Relaxed structures: Ag3AsSe3

In Ag3AsSe3, every Ag atom was replaced by Na, Cu or Au. Each began in the structure of Ag3AsSe3, and the atoms and the lattice relaxed within its symmetry.

Au3AsSe3 (R3c), relaxed in PBEsol (VASP):
{"group": "R3c", "cell": {"a": 10.774, "c": 9.234}, "sites": [["As", "6a", 0, 0, 0.4687], ["Au", "18b", 0.1228, 0.3991, 0.9593], ["Se", "18b", 0.0985, 0.2218, 0.6231]]}

Au3AsSe3 (R3c), held on the lattice of Ag3AsSe3, relaxed in r2SCAN (VASP):
{"group": "R3c", "cell": {"a": 11.37, "c": 8.969}, "sites": [["As", "6a", 0, 0, 0.4826], ["Au", "18b", 0.118, 0.3807, 0.95], ["Se", "18b", 0.1046, 0.213, 0.1278]]}

Au3AsSe3 (R3c), held on the lattice of Ag3AsSe3, relaxed in PBEsol (VASP):
{"group": "R3c", "cell": {"a": 11.338, "c": 8.391}, "sites": [["As", "6a", 0, 0, 0.4664], ["Au", "18b", 0.1224, 0.3867, 0.9531], ["Se", "18b", 0.0994, 0.2128, 0.6301]]}
